Crystal record: CsAuTe (Cmcm)

CsAuTe was modelled from CsAuS (Cmcm) by replacing S by Te.

How was it computed?
Our DFT code relaxed the cell in r2SCAN, with our DFT code's soft PAW datasets, plane waves to 500 eV, Gaussian smearing of 0.02 eV. That geometry also served for the hybrid HSE06 (VASP). A copy was also relaxed with PBEsol (our DFT code).

Computing times, on virtual CPUs of a shared AMD EPYC server
Method | k-points | One run
r2SCAN (our DFT code) | 5×5×4 | 41 s on 1 CPU
PBEsol (our DFT code) | 5×5×4 | 29 s on 1 CPU
r2SCAN+rVV10 (our DFT code) | 5×5×4 | 21 s on 1 CPU
r2SCAN0 (VASP) | 3×3×2 | not given
HSE06 (VASP) | 3×3×2 | not given
One run is the wall time to compute the 6-atom cell from scratch, at fixed geometry with those k-points, plus any analysis of its bands, orbitals and charges, which differs between methods.

A machine-learned potential finds that this structure, once disturbed, distorts and gains at least 16 meV per atom. Spin-orbit coupling is left out of the properties listed below, though the crystal holds Te.

Where are the atoms?
The crystal is orthorhombic (Cmcm). Its primitive cell in extended XYZ format, in Å:
6
Lattice="3.8388 -4.4526 0 3.8388 4.4526 0 0 0 7.5941" pbc="T T T"
Te 3.839 2.68 5.696
Te 3.839 -2.68 1.899
Cs 3.839 -1.293 5.696
Cs 3.839 1.293 1.899
Au 0 0 3.797
Au 0 0 0

What does the calculation predict?
Band gap (eV): r2SCAN gives 1.96, HSE06 gives 2.51, PBEsol gives 1.56
Formation energy (eV/atom): r2SCAN gives −0.810, PBEsol gives −0.618
Volume per atom (Å³): r2SCAN gives 43.27, PBEsol gives 41.32
Mean static permittivity: r2SCAN gives 7.6, PBEsol gives 8.7
Harmonic-mean electron mass (m_e): r2SCAN gives 0.467, PBEsol gives 0.454
Harmonic-mean hole mass (m_e): r2SCAN gives 0.69, PBEsol gives 0.60

In r2SCAN the gap is indirect; the valence edge is mainly Te p. BEEF-vdW in the program VASP disagrees on the harmonic-mean electron mass, giving 0.913 m_e. PBEsol+D3(BJ) in the program VASP disagrees on the volume per atom, giving 36.96 Å³.

What is known of its stability?
At 0 K, r2SCAN finds a vibration that is very soft or unstable.